Relaxed structures: Ge2Si2C

In Ge2Si2C, one Ge atom in 12 (next to 4 Ge) was replaced by Al, Sb or Bi. All runs used one cell of 30 atoms, in which the atoms and the lattice relaxed.

Ge2Si2C (Cm), relaxed in PBE (GPAW):
{"group": "Cm", "cell": {"a": 6.32, "b": 3.653, "c": 15.391, "beta": 97.83}, "sites": [["C", "2a", 0.0942, 0, 0.2828], ["C", "2a", 0.1566, 0.5, 0.9698], ["Ge", "2a", 0.3099, 0, 0.9299], ["Ge", "2a", 0.3486, 0.5, 0.546], ["Ge", "2a", 0.4027, 0.5, 0.7074], ["Ge", "2a", 0.4917, 0, 0.4753], ["Si", "2a", 0.0519, 0, 0.1563], ["Si", "2a", 0.1982, 0.5, 0.0953], ["Si", "2a", 0.257, 0, 0.7704], ["Si", "2a", 0.4392, 0, 0.3169]]}

Ge2Si2C (Cm), relaxed in r2SCAN (VASP):
{"group": "Cm", "cell": {"a": 6.28, "b": 3.628, "c": 15.213, "beta": 97.89}, "sites": [["C", "2a", 0.3436, 0, 0.031], ["C", "2a", 0.4055, 0.5, 0.7165], ["Ge", "2a", 0.0077, 0.5, 0.5227], ["Ge", "2a", 0.0977, 0, 0.2934], ["Ge", "2a", 0.1515, 0, 0.4543], ["Ge", "2a", 0.1905, 0.5, 0.0716], ["Si", "2a", 0.0602, 0.5, 0.6809], ["Si", "2a", 0.2436, 0.5, 0.2311], ["Si", "2a", 0.3017, 0, 0.9048], ["Si", "2a", 0.448, 0.5, 0.8438]]}

Al substituting for Ge (next to 4 Ge) in Ge2Si2C (Cm), 1 in 12, relaxed in PBE (GPAW):
30
Lattice="0.0012 6.2722 -0.0005 -5.4301 3.1351 -0.001 -1.808 1.0439 15.419" pbc="T T T"
C -3.618 2.091 0.454
C -5.432 5.227 0.452
C -1.809 5.224 0.454
Ge -3.634 4.189 1.075
Ge -5.416 7.325 1.075
Ge -1.809 7.301 1.076
Si -3.647 4.196 3.505
Si -5.404 7.332 3.505
Si -1.809 7.287 3.506
Ge -1.81 3.136 4.406
Ge -5.43 3.135 4.548
Ge -3.619 6.271 4.548
Al -1.808 3.135 6.835
Ge -5.427 3.134 7.039
Ge -3.617 6.269 7.039
Ge -3.542 2.131 8.132
Ge -1.806 5.139 8.132
Ge -5.503 5.268 8.131
Si -5.421 5.221 10.54
Si -1.808 5.234 10.54
Si -3.625 8.358 10.54
C -3.621 4.181 11.078
C -5.425 7.318 11.083
C -1.807 7.313 11.084
Si -1.808 1.044 13.013
Si -3.618 4.18 13.005
Si -5.427 7.316 13.012
Si -5.425 3.136 13.963
Si -1.811 3.137 13.962
Si -3.617 6.267 13.963

Sb substituting for Ge (next to 4 Ge) in Ge2Si2C (Cm), 1 in 12, relaxed in PBE (GPAW):
30
Lattice="-0.0045 6.3559 0.0025 -5.5111 3.1818 0.005 -1.8476 1.0667 15.3568" pbc="T T T"
C -3.67 2.123 0.447
C -1.84 5.294 0.447
C -5.516 5.302 0.452
Ge -3.687 4.246 1.04
Ge -5.504 7.426 1.042
Ge -1.842 7.404 1.04
Si -3.725 4.268 3.48
Si -5.463 7.448 3.482
Si -1.841 7.358 3.48
Ge -1.838 3.179 4.25
Ge -5.511 3.182 4.498
Ge -3.677 6.358 4.498
Sb -1.845 3.183 6.922
Ge -5.516 3.185 6.989
Ge -3.683 6.361 6.989
Ge -1.846 5.417 8.149
Ge -5.42 5.247 8.15
Ge -3.785 8.422 8.151
Si -3.68 2.125 10.569
Si -5.52 5.305 10.571
Si -1.847 5.301 10.569
C -1.847 1.069 11.044
C -3.684 4.245 11.041
C -5.527 7.424 11.049
Si -1.847 1.068 12.976
Si -3.684 4.245 12.972
Si -5.525 7.424 12.981
Si -5.519 3.19 13.889
Si -1.853 3.187 13.891
Si -3.688 6.362 13.889

Bi substituting for Ge (next to 4 Ge) in Ge2Si2C (Cm), 1 in 12, relaxed in PBE (GPAW):
30
Lattice="-0.0033 6.3363 0.0069 -5.4923 3.171 0.0137 -1.8609 1.0744 15.5246" pbc="T T T"
C -3.649 2.115 0.446
C -1.827 5.27 0.446
C -5.495 5.284 0.457
Ge -3.677 4.234 1.048
Ge -1.83 7.368 1.047
Ge -5.471 7.404 1.054
Si -3.734 4.267 3.49
Si -1.826 7.295 3.488
Si -5.406 7.438 3.495
Ge -1.821 3.163 4.134
Ge -5.484 3.166 4.564
Ge -3.655 6.333 4.564
Bi -1.868 3.19 6.907
Ge -5.515 3.187 7.082
Ge -3.689 6.35 7.082
Ge -5.408 5.234 8.297
Ge -1.854 5.438 8.297
Ge -3.812 8.39 8.304
Si -5.517 5.297 10.719
Si -1.86 5.302 10.716
Si -3.697 8.463 10.722
C -1.862 1.077 11.197
C -3.693 4.243 11.193
C -5.528 7.412 11.211
Si -1.859 1.076 13.131
Si -3.689 4.241 13.123
Si -5.525 7.41 13.144
Si -5.515 3.19 14.057
Si -1.866 3.189 14.057
Si -3.692 6.348 14.057

Bi substituting for Ge (next to 4 Ge) in Ge2Si2C (Cm), 1 in 12, relaxed in r2SCAN (VASP):
30
Lattice="-0.0023 6.3125 0.0023 -5.4703 3.1583 0.0045 -1.8343 1.059 15.2874" pbc="T T T"
C -3.638 2.108 0.448
C -1.823 5.252 0.448
C -5.477 5.266 0.457
Ge -3.667 4.221 1.046
Ge -1.825 7.34 1.045
Ge -5.449 7.379 1.048
Si -3.72 4.252 3.461
Si -1.824 7.276 3.46
Si -5.393 7.41 3.462
Ge -1.821 3.155 4.079
Ge -5.468 3.157 4.504
Ge -3.646 6.313 4.504
Bi -1.837 3.164 6.805
Ge -5.477 3.165 6.981
Ge -3.657 6.317 6.981
Ge -5.365 5.201 8.125
Ge -1.832 5.406 8.124
Ge -3.778 8.352 8.127
Si -3.653 2.112 10.507
Si -5.483 5.269 10.509
Si -1.834 5.263 10.507
C -1.835 1.067 11.008
C -3.652 4.212 11.001
C -5.49 7.369 11.013
Si -1.833 1.062 12.933
Si -3.654 4.213 12.921
Si -5.485 7.37 12.937
Si -5.475 3.168 13.831
Si -1.84 3.166 13.839
Si -3.659 6.313 13.831
